Trigonal Ir2Pd2GeSi from first principles

This crystal was built from Ir2Ni2GeSi (P3m1; itself made from Ni2Si by substitution) by replacing Ni by Pd.

The geometry is from PBE (VASP, 500 eV cutoff) under symmetry constraints. Values from the machine-learned potential PET-OMat-S follow a separate relaxation.

Computing times, on virtual CPUs of a shared server
Method | k-points | One run
PBE (VASP) | 10×10×7 | 1.9 min on 1 CPU
PET-OMat-S | n/a | under 1 s on 1 CPU
One run is the wall time to compute the 6-atom cell from scratch, at fixed geometry with those k-points, plus any analysis of its bands, orbitals and charges, which differs between methods.

The density of states is a broadened average over interpolated bands, and can be 20% or more from the value at the Fermi level itself.

data_Ir2Pd2GeSi
_symmetry_space_group_name_H-M 'P3m1'
_symmetry_Int_Tables_number 156
_cell_length_a 4.121
_cell_length_b 4.121
_cell_length_c 6.193
_cell_angle_alpha 90
_cell_angle_beta 90
_cell_angle_gamma 120
loop_
_atom_site_label
_atom_site_fract_x
_atom_site_fract_y
_atom_site_fract_z
Si1 0 0 0.3178
Pd1 0 0 0.7128
Pd2 0.3333 0.6667 0.972
Ge1 0.6667 0.3333 0.8165
Ir1 0.6667 0.3333 0.2201
Ir2 0.3333 0.6667 0.4609

Method | Formation energy (eV/atom) | Volume per atom (Å³) | Bulk modulus (GPa) | Density of states at E_F (states/eV per atom)
PBE | −0.321 | 15.18 | n/a | 0.53
PET-OMat-S | −0.333 | 15.34 | 152 | n/a

It has no band gap in PBE, and the states at the Fermi level are mainly Ir d and Pd d.

At 0 K, PET-OMat-S finds no imaginary vibration in a supercell of 48 atoms.